Relaxed structures: BaWO4

In BaWO4, every Ba atom was replaced by Sr or Pb. Each began in the structure of BaWO4, and the atoms and the lattice relaxed within its symmetry.

BaWO4 (I41/amd), relaxed in HSE06 (VASP):
{"group": "I4_1/amd", "origin": 2, "cell": {"a": 8.043, "c": 7.19}, "sites": [["Ba", "4b", 0, 0.25, 0.375], ["O", "16h", 0, 0.0751, 0.7233], ["W", "4a", 0, 0.25, 0.875]]}

BaWO4 (I41/amd), relaxed in PBEsol (VASP):
{"group": "I4_1/amd", "origin": 2, "cell": {"a": 7.998, "c": 7.111}, "sites": [["Ba", "4b", 0, 0.25, 0.375], ["O", "16h", 0, 0.0733, 0.7201], ["W", "4a", 0, 0.25, 0.875]]}

BaWO4 (I41/amd), relaxed in WC (GPAW):
{"group": "I4_1/amd", "origin": 2, "cell": {"a": 8.024, "c": 7.116}, "sites": [["Ba", "4b", 0, 0.25, 0.375], ["O", "16h", 0, 0.0747, 0.7217], ["W", "4a", 0, 0.25, 0.875]]}

BaWO4 (I41/amd), relaxed in vdW-DF2 (VASP):
{"group": "I4_1/amd", "origin": 2, "cell": {"a": 8.15, "c": 7.373}, "sites": [["Ba", "4b", 0, 0.25, 0.375], ["O", "16h", 0, 0.0735, 0.7231], ["W", "4a", 0, 0.25, 0.875]]}

BaWO4 (I41/amd), relaxed in LAK (VASP):
{"group": "I4_1/amd", "origin": 2, "cell": {"a": 8.041, "c": 7.255}, "sites": [["Ba", "4b", 0, 0.25, 0.375], ["O", "16h", 0, 0.0737, 0.723], ["W", "4a", 0, 0.25, 0.875]]}

SrWO4 (I41/amd), relaxed in HSE06 (VASP):
{"group": "I4_1/amd", "origin": 2, "cell": {"a": 7.718, "c": 6.901}, "sites": [["O", "16h", 0, 0.0683, 0.7165], ["Sr", "4b", 0, 0.25, 0.375], ["W", "4a", 0, 0.25, 0.875]]}

SrWO4 (I41/amd), relaxed in PBEsol (VASP):
{"group": "I4_1/amd", "origin": 2, "cell": {"a": 7.683, "c": 6.832}, "sites": [["O", "16h", 0, 0.0665, 0.7135], ["Sr", "4b", 0, 0.25, 0.375], ["W", "4a", 0, 0.25, 0.875]]}

SrWO4 (I41/amd), relaxed in r2SCAN (VASP):
{"group": "I4_1/amd", "origin": 2, "cell": {"a": 7.703, "c": 6.885}, "sites": [["O", "16h", 0, 0.0672, 0.7149], ["Sr", "4b", 0, 0.25, 0.375], ["W", "4a", 0, 0.25, 0.875]]}

SrWO4 (I41/amd), relaxed in LAK (VASP):
{"group": "I4_1/amd", "origin": 2, "cell": {"a": 7.712, "c": 6.92}, "sites": [["O", "16h", 0, 0.067, 0.715], ["Sr", "4b", 0, 0.25, 0.375], ["W", "4a", 0, 0.25, 0.875]]}

PbWO4 (I41/amd), relaxed in HSE06 (VASP):
{"group": "I4_1/amd", "origin": 2, "cell": {"a": 7.778, "c": 6.964}, "sites": [["O", "16h", 0, 0.0691, 0.7184], ["Pb", "4b", 0, 0.25, 0.375], ["W", "4a", 0, 0.25, 0.875]]}

PbWO4 (I41/amd), relaxed in PBEsol (VASP):
{"group": "I4_1/amd", "origin": 2, "cell": {"a": 7.741, "c": 6.888}, "sites": [["O", "16h", 0, 0.0673, 0.7151], ["Pb", "4b", 0, 0.25, 0.375], ["W", "4a", 0, 0.25, 0.875]]}

PbWO4 (I41/amd), relaxed in r2SCAN (VASP):
{"group": "I4_1/amd", "origin": 2, "cell": {"a": 7.75, "c": 6.957}, "sites": [["O", "16h", 0, 0.0676, 0.7171], ["Pb", "4b", 0, 0.25, 0.375], ["W", "4a", 0, 0.25, 0.875]]}

PbWO4 (I41/amd), relaxed in WC (GPAW):
{"group": "I4_1/amd", "origin": 2, "cell": {"a": 7.731, "c": 6.87}, "sites": [["O", "16h", 0, 0.0681, 0.716], ["Pb", "4b", 0, 0.25, 0.375], ["W", "4a", 0, 0.25, 0.875]]}

PbWO4 (I41/amd), relaxed in vdW-DF2 (VASP):
{"group": "I4_1/amd", "origin": 2, "cell": {"a": 7.893, "c": 7.184}, "sites": [["O", "16h", 0, 0.0676, 0.7193], ["Pb", "4b", 0, 0.25, 0.375], ["W", "4a", 0, 0.25, 0.875]]}

PbWO4 (I41/amd), relaxed in LAK (VASP):
{"group": "I4_1/amd", "origin": 2, "cell": {"a": 7.757, "c": 7.012}, "sites": [["O", "16h", 0, 0.0675, 0.7173], ["Pb", "4b", 0, 0.25, 0.375], ["W", "4a", 0, 0.25, 0.875]]}

SrWO4 (I41/amd), held on the lattice of BaWO4, relaxed in HSE06 (VASP):
{"group": "I4_1/amd", "origin": 2, "cell": {"a": 8.044, "c": 7.189}, "sites": [["O", "16h", 0, 0.0747, 0.7219], ["Sr", "4b", 0, 0.25, 0.375], ["W", "4a", 0, 0.25, 0.875]]}

SrWO4 (I41/amd), held on the lattice of BaWO4, relaxed in PBEsol (VASP):
{"group": "I4_1/amd", "origin": 2, "cell": {"a": 7.998, "c": 7.111}, "sites": [["O", "16h", 0, 0.0726, 0.7189], ["Sr", "4b", 0, 0.25, 0.375], ["W", "4a", 0, 0.25, 0.875]]}

SrWO4 (I41/amd), held on the lattice of BaWO4, relaxed in r2SCAN (VASP):
{"group": "I4_1/amd", "origin": 2, "cell": {"a": 8.032, "c": 7.192}, "sites": [["O", "16h", 0, 0.0734, 0.7208], ["Sr", "4b", 0, 0.25, 0.375], ["W", "4a", 0, 0.25, 0.875]]}

SrWO4 (I41/amd), held on the lattice of BaWO4, relaxed in LAK (VASP):
{"group": "I4_1/amd", "origin": 2, "cell": {"a": 8.04, "c": 7.255}, "sites": [["O", "16h", 0, 0.0731, 0.7214], ["Sr", "4b", 0, 0.25, 0.375], ["W", "4a", 0, 0.25, 0.875]]}
